Relaxed structures: InAl3PSb3

In InAl3PSb3, every Al atom was replaced by B or Ga. Each began in the structure of InAl3PSb3, and the atoms and the lattice relaxed within its symmetry.

InAl3PSb3 (Pmm2), relaxed in OFR2 (VASP):
{"group": "Pmm2", "cell": {"a": 4.287, "b": 4.287, "c": 12.126}, "sites": [["Al", "1a", 0, 0, 0.5272], ["Al", "1a", 0, 0, 0.9858], ["Al", "1d", 0.5, 0.5, 0.7298], ["In", "1d", 0.5, 0.5, 0.2572], ["P", "1c", 0.5, 0, 0.6286], ["Sb", "1b", 0, 0.5, 0.4008], ["Sb", "1b", 0, 0.5, 0.8576], ["Sb", "1c", 0.5, 0, 0.113]]}

InAl3PSb3 (Pmm2), relaxed in HSE06 (our DFT code):
{"group": "Pmm2", "cell": {"a": 4.3, "b": 4.301, "c": 12.165}, "sites": [["Al", "1a", 0, 0, 0.5274], ["Al", "1a", 0, 0, 0.9856], ["Al", "1d", 0.5, 0.5, 0.7299], ["In", "1d", 0.5, 0.5, 0.2571], ["P", "1c", 0.5, 0, 0.6287], ["Sb", "1b", 0, 0.5, 0.4011], ["Sb", "1b", 0, 0.5, 0.8576], ["Sb", "1c", 0.5, 0, 0.1126]]}

InB3PSb3 (Pmm2), unstable to distortion according to a learned potential, relaxed in PBEsol (our DFT code):
{"group": "Pmm2", "cell": {"a": 3.382, "b": 3.441, "c": 13.833}, "sites": [["B", "1a", 0, 0, 0.5772], ["B", "1a", 0, 0, 0.9317], ["B", "1d", 0.5, 0.5, 0.7295], ["In", "1d", 0.5, 0.5, 0.2625], ["P", "1c", 0.5, 0, 0.654], ["Sb", "1b", 0, 0.5, 0.4737], ["Sb", "1b", 0, 0.5, 0.8343], ["Sb", "1c", 0.5, 0, 0.0371]]}

InB3PSb3 (Pmm2), unstable to distortion according to a learned potential, relaxed in OFR2 (VASP):
{"group": "Pmm2", "cell": {"a": 3.4, "b": 3.459, "c": 13.898}, "sites": [["B", "1a", 0, 0, 0.5762], ["B", "1a", 0, 0, 0.9316], ["B", "1d", 0.5, 0.5, 0.7294], ["In", "1d", 0.5, 0.5, 0.2648], ["P", "1c", 0.5, 0, 0.6535], ["Sb", "1b", 0, 0.5, 0.4732], ["Sb", "1b", 0, 0.5, 0.8342], ["Sb", "1c", 0.5, 0, 0.0371]]}

InB3PSb3 (Pmm2), unstable to distortion according to a learned potential, relaxed in HSE06 (our DFT code):
{"group": "Pmm2", "cell": {"a": 3.4, "b": 3.458, "c": 13.929}, "sites": [["B", "1a", 0, 0, 0.5775], ["B", "1a", 0, 0, 0.9294], ["B", "1d", 0.5, 0.5, 0.7298], ["In", "1d", 0.5, 0.5, 0.266], ["P", "1c", 0.5, 0, 0.6544], ["Sb", "1b", 0, 0.5, 0.4761], ["Sb", "1b", 0, 0.5, 0.8332], ["Sb", "1c", 0.5, 0, 0.0336]]}

InGa3PSb3 (Pmm2), relaxed in r2SCAN (our DFT code):
{"group": "Pmm2", "cell": {"a": 4.284, "b": 4.286, "c": 12.184}, "sites": [["Ga", "1a", 0, 0, 0.5266], ["Ga", "1a", 0, 0, 0.9849], ["Ga", "1d", 0.5, 0.5, 0.732], ["In", "1d", 0.5, 0.5, 0.2563], ["P", "1c", 0.5, 0, 0.6295], ["Sb", "1b", 0, 0.5, 0.4011], ["Sb", "1b", 0, 0.5, 0.8585], ["Sb", "1c", 0.5, 0, 0.111]]}

InGa3PSb3 (Pmm2), relaxed in PBEsol (our DFT code):
{"group": "Pmm2", "cell": {"a": 4.265, "b": 4.277, "c": 12.137}, "sites": [["Ga", "1a", 0, 0, 0.0151], ["Ga", "1a", 0, 0, 0.4723], ["Ga", "1d", 0.5, 0.5, 0.2687], ["In", "1d", 0.5, 0.5, 0.7431], ["P", "1b", 0, 0.5, 0.3707], ["Sb", "1b", 0, 0.5, 0.8891], ["Sb", "1c", 0.5, 0, 0.1422], ["Sb", "1c", 0.5, 0, 0.5988]]}

InGa3PSb3 (Pmm2), relaxed in OFR2 (VASP):
{"group": "Pmm2", "cell": {"a": 4.259, "b": 4.259, "c": 12.118}, "sites": [["Ga", "1a", 0, 0, 0.0151], ["Ga", "1a", 0, 0, 0.4732], ["Ga", "1d", 0.5, 0.5, 0.2679], ["In", "1d", 0.5, 0.5, 0.7437], ["P", "1b", 0, 0.5, 0.3705], ["Sb", "1b", 0, 0.5, 0.8891], ["Sb", "1c", 0.5, 0, 0.1415], ["Sb", "1c", 0.5, 0, 0.5989]]}

InGa3PSb3 (Pmm2), relaxed in HSE06 (our DFT code):
{"group": "Pmm2", "cell": {"a": 4.286, "b": 4.289, "c": 12.187}, "sites": [["Ga", "1a", 0, 0, 0.5262], ["Ga", "1a", 0, 0, 0.9854], ["Ga", "1d", 0.5, 0.5, 0.7321], ["In", "1d", 0.5, 0.5, 0.2562], ["P", "1c", 0.5, 0, 0.6293], ["Sb", "1b", 0, 0.5, 0.4004], ["Sb", "1b", 0, 0.5, 0.8588], ["Sb", "1c", 0.5, 0, 0.1116]]}

InGa3PSb3 (Pmm2), held on the lattice of InAl3PSb3, relaxed in r2SCAN (our DFT code):
{"group": "Pmm2", "cell": {"a": 4.305, "b": 4.305, "c": 12.185}, "sites": [["Ga", "1a", 0, 0, 0.5266], ["Ga", "1a", 0, 0, 0.985], ["Ga", "1d", 0.5, 0.5, 0.7321], ["In", "1d", 0.5, 0.5, 0.2563], ["P", "1c", 0.5, 0, 0.6295], ["Sb", "1b", 0, 0.5, 0.401], ["Sb", "1b", 0, 0.5, 0.8585], ["Sb", "1c", 0.5, 0, 0.111]]}

InGa3PSb3 (Pmm2), held on the lattice of InAl3PSb3, relaxed in PBEsol (our DFT code):
{"group": "Pmm2", "cell": {"a": 4.295, "b": 4.295, "c": 12.103}, "sites": [["Ga", "1a", 0, 0, 0.5276], ["Ga", "1a", 0, 0, 0.9848], ["Ga", "1d", 0.5, 0.5, 0.7312], ["In", "1d", 0.5, 0.5, 0.2568], ["P", "1c", 0.5, 0, 0.6294], ["Sb", "1b", 0, 0.5, 0.4014], ["Sb", "1b", 0, 0.5, 0.8579], ["Sb", "1c", 0.5, 0, 0.1111]]}

InGa3PSb3 (Pmm2), held on the lattice of InAl3PSb3, relaxed in OFR2 (VASP):
{"group": "Pmm2", "cell": {"a": 4.287, "b": 4.287, "c": 12.127}, "sites": [["Ga", "1a", 0, 0, 0.5266], ["Ga", "1a", 0, 0, 0.985], ["Ga", "1d", 0.5, 0.5, 0.7322], ["In", "1d", 0.5, 0.5, 0.2563], ["P", "1c", 0.5, 0, 0.6295], ["Sb", "1b", 0, 0.5, 0.401], ["Sb", "1b", 0, 0.5, 0.8585], ["Sb", "1c", 0.5, 0, 0.111]]}

InGa3PSb3 (Pmm2), held on the lattice of InAl3PSb3, relaxed in HSE06 (our DFT code):
{"group": "Pmm2", "cell": {"a": 4.3, "b": 4.301, "c": 12.164}, "sites": [["Ga", "1a", 0, 0, 0.5262], ["Ga", "1a", 0, 0, 0.9854], ["Ga", "1d", 0.5, 0.5, 0.7321], ["In", "1d", 0.5, 0.5, 0.2563], ["P", "1c", 0.5, 0, 0.6293], ["Sb", "1b", 0, 0.5, 0.4004], ["Sb", "1b", 0, 0.5, 0.8588], ["Sb", "1c", 0.5, 0, 0.1116]]}
